Computed properties of Sc2CdSnO6 (P-6m2)

The starting structure is that of InGaO3 (P6_3/mmc), with Ga replaced by equal parts of Cd and Sn and In replaced by Sc in one ordered arrangement.

How was it computed?
The geometry is from PBEsol (VASP, 520 eV cutoff) under symmetry constraints. Single-point runs followed with the hybrid PBEsol0 (VASP). Values from the machine-learned potential MACE-MPA-0+D3(BJ) follow a separate relaxation.

Computing times, on virtual CPUs of a shared server
Method | k-points | One run
PBEsol (VASP) | 8×8×2 | 3.6 min on 1 CPU
r2SCAN (VASP) | 8×8×2 | 5.2 min on 6 CPUs
PBEsol0 (VASP) | 5×5×1 | 9.2 min on 6 CPUs
MACE-MPA-0+D3(BJ) | n/a | under 1 s on 1 CPU
One run is the wall time to compute the 10-atom cell from scratch, at fixed geometry with those k-points, plus any analysis of its bands, orbitals and charges, which differs between methods.

A machine-learned potential finds that this structure, once disturbed, distorts and gains at least 78 meV per atom.

What does the calculation predict?
Band gap (eV): PBEsol gives 0.00, PBEsol0 gives 0.59
Formation energy (eV/atom): PBEsol gives −2.290, MACE-MPA-0+D3(BJ) gives −2.396
Volume per atom (Å³): PBEsol gives 13.16, MACE-MPA-0+D3(BJ) gives 13.33
Bulk modulus (GPa): MACE-MPA-0+D3(BJ) gives 138

It has no band gap in PBEsol.

What is known of its stability?
At 0 K, MACE-MPA-0+D3(BJ) finds it unstable, with imaginary vibration at the zone centre (down to 223i cm⁻¹).

Where are the atoms?
The crystal is hexagonal (P-6m2). Its primitive cell in POSCAR format:
Sc2CdSnO6
1.0
3.5284 0 0
-1.7642 3.0557 0
0 0 12.2015
O Sc Cd Sn
6 2 1 1
Direct
0.3333 0.6667 0.1959
0.6667 0.3333 0.6619
0.6667 0.3333 0.3381
0.3333 0.6667 0.8041
0 0 0
0 0 0.5
0 0 0.2403
0 0 0.7597
0.3333 0.6667 0
0.6667 0.3333 0.5